Computed properties of Na3F2Cl (C2/m)

This crystal was built from Na3F2Cl (Immm; itself made from NaF by substitution) by rearranging the F and Cl atoms into a pattern of space group C2.

We optimised the atoms and lattice with plane-wave PBEsol in our DFT code, keeping the symmetry. We then ran the hybrid HSE06@PBE (GPAW) on the result. For comparison we relaxed it with the machine-learned potential PET-MAD-S 1.6 and r2SCAN (our DFT code).

Computing times, on virtual CPUs of a shared Intel Xeon (Granite Rapids) server
Method | k-points | One run
PBEsol (our DFT code) | 5×5×4 | 79 s on 1 CPU
r2SCAN (our DFT code) | 5×5×4 | 42 s on 1 CPU
HSE06@PBE (GPAW) | 3×3×2 | not given
PET-MAD-S 1.6 | n/a | 1.3 s on 1 CPU
One run is the wall time to compute the 12-atom cell from scratch, at fixed geometry with those k-points, plus any analysis of its bands, orbitals and charges, which differs between methods.

{"space_group": "C2/m (No. 12)", "abc_angstrom": [6.165, 10.677, 6.053], "angles": [90, 109.51, 90], "sites": [["F", "2b", 0, 0.5, 0], ["F", "2c", 0, 0, 0.5], ["F", "4g", 0, 0.1561, 0], ["Cl", "4h", 0, 0.3302, 0.5], ["Na", "4i", 0.2106, 0, 0.2437], ["Na", "8j", 0.2536, 0.3489, 0.2177]]}

Na has 2 Cl at 2.65 to 2.68 and 4 F at 2.32 to 2.67 Å.

Property | Method and value
Band gap (eV) | PBEsol gives 4.87, HSE06@PBE gives 6.36, r2SCAN gives 5.73
Formation energy (eV/atom) | PBEsol gives −2.355, PET-MAD-S 1.6 gives −2.611, r2SCAN gives −2.589
Volume per atom (Å³) | PBEsol gives 15.65, PET-MAD-S 1.6 gives 15.43, r2SCAN gives 15.46
Mean static permittivity | PBEsol gives 11.1
Bulk modulus (GPa) | PBEsol gives 34, PET-MAD-S 1.6 gives 37
Harmonic-mean electron mass (m_e) | PBEsol gives 0.493, r2SCAN gives 0.511
Long-wavelength refractive index | PBEsol gives 1.48

In PBEsol the gap is nearly direct in this ordered cell; the valence edge is mainly Cl p; the conduction edge is mainly Na s.

At 0 K, PBEsol finds no imaginary vibration at the zone centre.